Relaxed structures: ScMoGa2

Biaxial strain was applied to ScMoGa2 in the (001) plane. Positive strain is tensile. Indices refer to the conventional cell of the ordered crystal (Pmm2). On the hexagonal axes of the simpler crystal in which Sc and Mo aren't told apart, (001) is of the type {10-10}. The atoms and the rest of the lattice relaxed, so that the only stress is the imposed one.

ScMoGa2 (Pmm2), -1% biaxial strain in the (001) plane, relaxed in PBEsol (GPAW):
{"group": "Pmm2", "cell": {"a": 2.829, "b": 4.447, "c": 5.27}, "sites": [["Ga", "1a", 0, 0, 0.0155], ["Ga", "1c", 0.5, 0, 0.4692], ["Mo", "1d", 0.5, 0.5, 0.1772], ["Sc", "1b", 0, 0.5, 0.6715]]}

ScMoGa2 (Pmm2), +1% biaxial strain in the (001) plane, relaxed in PBEsol (GPAW):
{"group": "Pmm2", "cell": {"a": 2.886, "b": 4.537, "c": 5.172}, "sites": [["Ga", "1a", 0, 0, 0.0149], ["Ga", "1c", 0.5, 0, 0.473], ["Mo", "1d", 0.5, 0.5, 0.1773], ["Sc", "1b", 0, 0.5, 0.668]]}

ScMoGa2 (Pmm2), +2% biaxial strain in the (001) plane, relaxed in PBEsol (GPAW):
{"group": "Pmm2", "cell": {"a": 2.915, "b": 4.582, "c": 5.128}, "sites": [["Ga", "1a", 0, 0, 0.0146], ["Ga", "1c", 0.5, 0, 0.475], ["Mo", "1d", 0.5, 0.5, 0.1774], ["Sc", "1b", 0, 0.5, 0.6664]]}

ScMoGa2 (Pmm2), +2% biaxial strain in the (001) plane, other dimensions held, relaxed in PBEsol (GPAW):
{"group": "Pmm2", "cell": {"a": 2.915, "b": 4.582, "c": 5.219}, "sites": [["Ga", "1a", 0, 0, 0.0165], ["Ga", "1c", 0.5, 0, 0.4715], ["Mo", "1d", 0.5, 0.5, 0.178], ["Sc", "1b", 0, 0.5, 0.6674]]}
